Ag6Si (R-3m)

Ag6Si was derived from Cu6Si (R-3m) by replacing Cu by Ag.

Method
r2SCAN: meta-GGA DFT (our DFT code), gave the structure
PBEsol: plane-wave DFT (VASP), relaxed for itself
SevenNet-l3i5: machine-learned potential, relaxed for itself
HSEsol: hybrid DFT (our DFT code), relaxed for itself

Computing times, on virtual CPUs of a shared AMD EPYC server
Method | k-points | One run
r2SCAN (our DFT code) | 11×11×11 | 90 s on 1 CPU
PBEsol (VASP) | 11×11×11 | not given
r2SCAN+rVV10 (our DFT code) | 11×11×11 | 63 s on 1 CPU
HSE06 (our DFT code) | 9×9×9 | 69 s on 16 CPUs
HSEsol (our DFT code) | 9×9×9 | 1.9 min on 12 CPUs
SevenNet-l3i5 | n/a | under 1 s on 1 CPU
One run is the wall time to compute the 7-atom cell from scratch, at fixed geometry with those k-points, plus any analysis of its bands, orbitals and charges, which differs between methods.

A machine-learned potential finds that this structure, once disturbed, distorts and gains at least 19 meV per atom. HSEsol tends to make a metal's bands too wide and its moments too large, so a GGA is often nearer to measurement. HSEsol is HSE06's screened hybrid on PBEsol in place of PBE. The density of states is a broadened average over interpolated bands, and can be 20% or more from the value at the Fermi level itself.

Structure
The crystal is trigonal (R-3m). Its primitive cell in POSCAR format:
Ag6Si
1.0
-4.579 0 0
2.2895 -3.9655 0
2.2895 1.3218 6.5523
Si Ag
1 6
Direct
0 0 0
0.279 0.1395 0.4185
0.721 0.8605 0.5815
0.5777 0.2889 0.8666
0.4223 0.7111 0.1334
0.8604 0.4302 0.2906
0.1396 0.5698 0.7094

Properties
Property | r2SCAN | PBEsol | SevenNet-l3i5 | HSEsol
Formation energy (eV/atom) | 0.142 | 0.089 | 0.120 | n/a
Volume per atom (Å³) | 17.00 | 16.39 | 17.68 | 16.53
Density of states at E_F (states/eV per atom) | 0.25 | 0.27 | n/a | 0.23

It has no band gap in r2SCAN, and the states at the Fermi level are mainly Ag s and Si p. It has none in HSE06 or HSEsol either.

Stability
At 0 K, SevenNet-l3i5 finds it unstable against strain. In r2SCAN it is unstable against its elements.